Relaxed structures: NiPtAg2O4

A uniaxial stress strained NiPtAg2O4 along [010]. Positive strain is tensile. Indices refer to the conventional cell of the ordered crystal (P2/m). The atoms and the rest of the lattice relaxed, so that the only stress is the imposed one.

NiPtAg2O4 (P2/m), relaxed in HSE06 (our DFT code):
{"group": "P2/m", "cell": {"a": 6.174, "b": 2.931, "c": 6.365, "beta": 116.89}, "sites": [["Ag", "1a", 0, 0, 0], ["Ag", "1d", 0.5, 0, 0], ["Ni", "1c", 0, 0, 0.5], ["O", "2m", 0.3627, 0, 0.2657], ["O", "2n", 0.2151, 0.5, 0.5696], ["Pt", "1h", 0.5, 0.5, 0.5]]}

NiPtAg2O4 (P2/m), relaxed in PBEsol (our DFT code):
{"group": "P2/m", "cell": {"a": 6.115, "b": 2.911, "c": 6.328, "beta": 116.11}, "sites": [["Ag", "1a", 0, 0, 0], ["Ag", "1d", 0.5, 0, 0], ["Ni", "1c", 0, 0, 0.5], ["O", "2m", 0.3626, 0, 0.2609], ["O", "2n", 0.2138, 0.5, 0.5766], ["Pt", "1h", 0.5, 0.5, 0.5]]}

NiPtAg2O4 (P2/m), relaxed in r2SCAN (our DFT code):
{"group": "P2/m", "cell": {"a": 6.139, "b": 2.917, "c": 6.356, "beta": 115.75}, "sites": [["Ag", "1a", 0, 0, 0], ["Ag", "1d", 0.5, 0, 0], ["Ni", "1c", 0, 0, 0.5], ["O", "2m", 0.3609, 0, 0.2634], ["O", "2n", 0.2154, 0.5, 0.5796], ["Pt", "1h", 0.5, 0.5, 0.5]]}

NiPtAg2O4 (P2/m), relaxed in BEEF-vdW (VASP):
{"group": "P2/m", "cell": {"a": 6.265, "b": 2.982, "c": 6.474, "beta": 115.93}, "sites": [["Ag", "1a", 0, 0, 0], ["Ag", "1d", 0.5, 0, 0], ["Ni", "1c", 0, 0, 0.5], ["O", "2m", 0.3626, 0, 0.2645], ["O", "2n", 0.2146, 0.5, 0.5777], ["Pt", "1h", 0.5, 0.5, 0.5]]}

NiPtAg2O4 (P2/m), -3% uniaxial strain along [010], relaxed in HSE06 (our DFT code):
{"group": "P2/m", "cell": {"a": 6.18, "b": 2.843, "c": 6.411, "beta": 116.27}, "sites": [["Ag", "1a", 0, 0, 0], ["Ag", "1d", 0.5, 0, 0], ["Ni", "1c", 0, 0, 0.5], ["O", "2m", 0.3589, 0, 0.2626], ["O", "2n", 0.2184, 0.5, 0.5752], ["Pt", "1h", 0.5, 0.5, 0.5]]}

NiPtAg2O4 (P2/m), -3% uniaxial strain along [010], relaxed in PBEsol (our DFT code):
{"group": "P2/m", "cell": {"a": 6.131, "b": 2.824, "c": 6.387, "beta": 115.55}, "sites": [["Ag", "1a", 0, 0, 0], ["Ag", "1d", 0.5, 0, 0], ["Ni", "1c", 0, 0, 0.5], ["O", "2m", 0.3589, 0, 0.2574], ["O", "2n", 0.2168, 0.5, 0.5817], ["Pt", "1h", 0.5, 0.5, 0.5]]}

NiPtAg2O4 (P2/m), -3% uniaxial strain along [010], relaxed in r2SCAN (our DFT code):
{"group": "P2/m", "cell": {"a": 6.152, "b": 2.829, "c": 6.41, "beta": 115.19}, "sites": [["Ag", "1a", 0, 0, 0], ["Ag", "1d", 0.5, 0, 0], ["Ni", "1c", 0, 0, 0.5], ["O", "2m", 0.3574, 0, 0.2601], ["O", "2n", 0.2179, 0.5, 0.584], ["Pt", "1h", 0.5, 0.5, 0.5]]}

NiPtAg2O4 (P2/m), -3% uniaxial strain along [010], relaxed in BEEF-vdW (VASP):
{"group": "P2/m", "cell": {"a": 6.279, "b": 2.893, "c": 6.528, "beta": 115.41}, "sites": [["Ag", "1a", 0, 0, 0], ["Ag", "1d", 0.5, 0, 0], ["Ni", "1c", 0, 0, 0.5], ["O", "2m", 0.3592, 0, 0.2611], ["O", "2n", 0.2171, 0.5, 0.5823], ["Pt", "1h", 0.5, 0.5, 0.5]]}

NiPtAg2O4 (P2/m), -1.5% uniaxial strain along [010], relaxed in HSE06 (our DFT code):
{"group": "P2/m", "cell": {"a": 6.176, "b": 2.887, "c": 6.388, "beta": 116.56}, "sites": [["Ag", "1a", 0, 0, 0], ["Ag", "1d", 0.5, 0, 0], ["Ni", "1c", 0, 0, 0.5], ["O", "2m", 0.3607, 0, 0.2642], ["O", "2n", 0.2167, 0.5, 0.5726], ["Pt", "1h", 0.5, 0.5, 0.5]]}

NiPtAg2O4 (P2/m), -1.5% uniaxial strain along [010], relaxed in PBEsol (our DFT code):
{"group": "P2/m", "cell": {"a": 6.121, "b": 2.868, "c": 6.358, "beta": 115.82}, "sites": [["Ag", "1a", 0, 0, 0], ["Ag", "1d", 0.5, 0, 0], ["Ni", "1c", 0, 0, 0.5], ["O", "2m", 0.3607, 0, 0.2592], ["O", "2n", 0.2153, 0.5, 0.5792], ["Pt", "1h", 0.5, 0.5, 0.5]]}

NiPtAg2O4 (P2/m), -1.5% uniaxial strain along [010], relaxed in r2SCAN (our DFT code):
{"group": "P2/m", "cell": {"a": 6.146, "b": 2.873, "c": 6.384, "beta": 115.5}, "sites": [["Ag", "1a", 0, 0, 0], ["Ag", "1d", 0.5, 0, 0], ["Ni", "1c", 0, 0, 0.5], ["O", "2m", 0.3592, 0, 0.2617], ["O", "2n", 0.2166, 0.5, 0.5816], ["Pt", "1h", 0.5, 0.5, 0.5]]}

NiPtAg2O4 (P2/m), -1.5% uniaxial strain along [010], relaxed in BEEF-vdW (VASP):
{"group": "P2/m", "cell": {"a": 6.272, "b": 2.937, "c": 6.502, "beta": 115.68}, "sites": [["Ag", "1a", 0, 0, 0], ["Ag", "1d", 0.5, 0, 0], ["Ni", "1c", 0, 0, 0.5], ["O", "2m", 0.361, 0, 0.2628], ["O", "2n", 0.2158, 0.5, 0.5799], ["Pt", "1h", 0.5, 0.5, 0.5]]}

NiPtAg2O4 (P2/m), +1.5% uniaxial strain along [010], relaxed in HSE06 (our DFT code):
{"group": "P2/m", "cell": {"a": 6.171, "b": 2.975, "c": 6.339, "beta": 117.15}, "sites": [["Ag", "1a", 0, 0, 0], ["Ag", "1d", 0.5, 0, 0], ["Ni", "1c", 0, 0, 0.5], ["O", "2m", 0.3643, 0, 0.2673], ["O", "2n", 0.2137, 0.5, 0.5676], ["Pt", "1h", 0.5, 0.5, 0.5]]}

NiPtAg2O4 (P2/m), +1.5% uniaxial strain along [010], relaxed in PBEsol (our DFT code):
{"group": "P2/m", "cell": {"a": 6.109, "b": 2.955, "c": 6.3, "beta": 116.44}, "sites": [["Ag", "1a", 0, 0, 0], ["Ag", "1d", 0.5, 0, 0], ["Ni", "1c", 0, 0, 0.5], ["O", "2m", 0.3645, 0, 0.2625], ["O", "2n", 0.2122, 0.5, 0.5736], ["Pt", "1h", 0.5, 0.5, 0.5]]}

NiPtAg2O4 (P2/m), +1.5% uniaxial strain along [010], relaxed in r2SCAN (our DFT code):
{"group": "P2/m", "cell": {"a": 6.134, "b": 2.961, "c": 6.329, "beta": 116.05}, "sites": [["Ag", "1a", 0, 0, 0], ["Ag", "1d", 0.5, 0, 0], ["Ni", "1c", 0, 0, 0.5], ["O", "2m", 0.3626, 0, 0.265], ["O", "2n", 0.2142, 0.5, 0.5775], ["Pt", "1h", 0.5, 0.5, 0.5]]}

NiPtAg2O4 (P2/m), +1.5% uniaxial strain along [010], relaxed in BEEF-vdW (VASP):
{"group": "P2/m", "cell": {"a": 6.26, "b": 3.027, "c": 6.449, "beta": 116.23}, "sites": [["Ag", "1a", 0, 0, 0], ["Ag", "1d", 0.5, 0, 0], ["Ni", "1c", 0, 0, 0.5], ["O", "2m", 0.3644, 0, 0.266], ["O", "2n", 0.2133, 0.5, 0.5753], ["Pt", "1h", 0.5, 0.5, 0.5]]}

NiPtAg2O4 (P2/m), +3% uniaxial strain along [010], relaxed in HSE06 (our DFT code):
{"group": "P2/m", "cell": {"a": 6.17, "b": 3.019, "c": 6.317, "beta": 117.46}, "sites": [["Ag", "1a", 0, 0, 0], ["Ag", "1d", 0.5, 0, 0], ["Ni", "1c", 0, 0, 0.5], ["O", "2m", 0.3661, 0, 0.2688], ["O", "2n", 0.2122, 0.5, 0.5649], ["Pt", "1h", 0.5, 0.5, 0.5]]}

NiPtAg2O4 (P2/m), +3% uniaxial strain along [010], relaxed in PBEsol (our DFT code):
{"group": "P2/m", "cell": {"a": 6.106, "b": 2.999, "c": 6.271, "beta": 116.75}, "sites": [["Ag", "1a", 0, 0, 0], ["Ag", "1d", 0.5, 0, 0], ["Ni", "1c", 0, 0, 0.5], ["O", "2m", 0.3662, 0, 0.264], ["O", "2n", 0.2109, 0.5, 0.571], ["Pt", "1h", 0.5, 0.5, 0.5]]}

NiPtAg2O4 (P2/m), +3% uniaxial strain along [010], relaxed in r2SCAN (our DFT code):
{"group": "P2/m", "cell": {"a": 6.129, "b": 3.004, "c": 6.302, "beta": 116.35}, "sites": [["Ag", "1a", 0, 0, 0], ["Ag", "1d", 0.5, 0, 0], ["Ni", "1c", 0, 0, 0.5], ["O", "2m", 0.3642, 0, 0.2666], ["O", "2n", 0.2132, 0.5, 0.5755], ["Pt", "1h", 0.5, 0.5, 0.5]]}

NiPtAg2O4 (P2/m), +3% uniaxial strain along [010], relaxed in BEEF-vdW (VASP):
{"group": "P2/m", "cell": {"a": 6.256, "b": 3.072, "c": 6.422, "beta": 116.5}, "sites": [["Ag", "1a", 0, 0, 0], ["Ag", "1d", 0.5, 0, 0], ["Ni", "1c", 0, 0, 0.5], ["O", "2m", 0.366, 0, 0.2675], ["O", "2n", 0.2121, 0.5, 0.5729], ["Pt", "1h", 0.5, 0.5, 0.5]]}

NiPtAg2O4 (P2/m), +3% uniaxial strain along [010], other dimensions held, relaxed in HSE06 (our DFT code):
{"group": "P2/m", "cell": {"a": 6.173, "b": 3.019, "c": 6.365, "beta": 116.87}, "sites": [["Ag", "1a", 0, 0, 0], ["Ag", "1d", 0.5, 0, 0], ["Ni", "1c", 0, 0, 0.5], ["O", "2m", 0.3661, 0, 0.2702], ["O", "2n", 0.2121, 0.5, 0.5655], ["Pt", "1h", 0.5, 0.5, 0.5]]}

NiPtAg2O4 (P2/m), +3% uniaxial strain along [010], other dimensions held, relaxed in PBEsol (our DFT code):
{"group": "P2/m", "cell": {"a": 6.114, "b": 2.999, "c": 6.328, "beta": 116.11}, "sites": [["Ag", "1a", 0, 0, 0], ["Ag", "1d", 0.5, 0, 0], ["Ni", "1c", 0, 0, 0.5], ["O", "2m", 0.3666, 0, 0.2654], ["O", "2n", 0.2101, 0.5, 0.5702], ["Pt", "1h", 0.5, 0.5, 0.5]]}

NiPtAg2O4 (P2/m), +3% uniaxial strain along [010], other dimensions held, relaxed in r2SCAN (our DFT code):
{"group": "P2/m", "cell": {"a": 6.139, "b": 3.004, "c": 6.356, "beta": 115.76}, "sites": [["Ag", "1a", 0, 0, 0], ["Ag", "1d", 0.5, 0, 0], ["Ni", "1c", 0, 0, 0.5], ["O", "2m", 0.3646, 0, 0.2679], ["O", "2n", 0.2124, 0.5, 0.5748], ["Pt", "1h", 0.5, 0.5, 0.5]]}

NiPtAg2O4 (P2/m), +3% uniaxial strain along [010], other dimensions held, relaxed in BEEF-vdW (VASP):
{"group": "P2/m", "cell": {"a": 6.265, "b": 3.072, "c": 6.474, "beta": 115.94}, "sites": [["Ag", "1a", 0, 0, 0], ["Ag", "1d", 0.5, 0, 0], ["Ni", "1c", 0, 0, 0.5], ["O", "2m", 0.3664, 0, 0.2688], ["O", "2n", 0.2115, 0.5, 0.5723], ["Pt", "1h", 0.5, 0.5, 0.5]]}
